CsRb3Sr2Ca2As4 (Fmm2)

CsRb3Sr2Ca2As4 was derived from Rb2SrCaAs2 (P-4m2) by replacing 25% of the Rb by Cs in an ordered pattern.

How was it computed?
r2SCAN: meta-GGA DFT (our DFT code), gave the structure
G0W0@r2SCAN: many-body GW (VASP), at the r2SCAN geometry
PBEsol: plane-wave DFT (our DFT code), relaxed for itself

Computing times, on virtual CPUs of a shared AMD EPYC server
Method | k-points | One run
r2SCAN (our DFT code) | 4×4×4 | 2.4 min on 1 CPU
PBEsol (our DFT code) | 4×4×4 | 96 s on 1 CPU
r2SCAN+D3(BJ) (our DFT code) | 4×4×4 | 84 s on 1 CPU
HSE06 (VASP) | 2×2×2 | not given
G0W0@r2SCAN (VASP) | 2×2×2 | not given
evGW@r2SCAN (VASP) | 2×2×2 | not given
One run is the wall time to compute the 12-atom cell from scratch, at fixed geometry with those k-points, plus any analysis of its bands, orbitals and charges, which differs between methods.

The G0W0@r2SCAN gap is rough, as its basis and k-mesh aren't fully converged.

What does the calculation predict?
Property | r2SCAN | G0W0@r2SCAN | PBEsol
Band gap (eV) | 1.52 | 2.05 | 1.04
Formation energy (eV/atom) | −1.007 | n/a | −0.811
Volume per atom (Å³) | 37.87 | n/a | 36.59
Bulk modulus (GPa) | n/a | n/a | 21
Harmonic-mean electron mass (m_e) | 0.250 | n/a | 0.217
Harmonic-mean hole mass (m_e) | 0.98 | n/a | 0.83

In r2SCAN the gap is indirect; the valence edge is mainly As p; the conduction edge is mainly Rb s and As s. evGW@r2SCAN tends to overestimate gaps. The self-consistent evGW@r2SCAN in the program VASP gives a band gap of 2.28 eV.

What is known of its stability?
At 0 K, r2SCAN finds no imaginary vibration at the zone centre.

Where are the atoms?
Orthorhombic, Fmm2 (No. 42), with a = 10.618 Å, b = 10.621 Å, c = 16.118 Å
Ca 8c (0, 0.2497, 0.2499)
As 4a (0, 0, 0.1597), 4a (0, 0, 0.6545), 8b (1/4, 1/4, 0.3434)
Cs 4a (0, 0, 0.9392)
Rb 4a (0, 0, 0.4370), 8b (1/4, 1/4, 0.0614)
Sr 8d (0.2511, 0, 0.2501)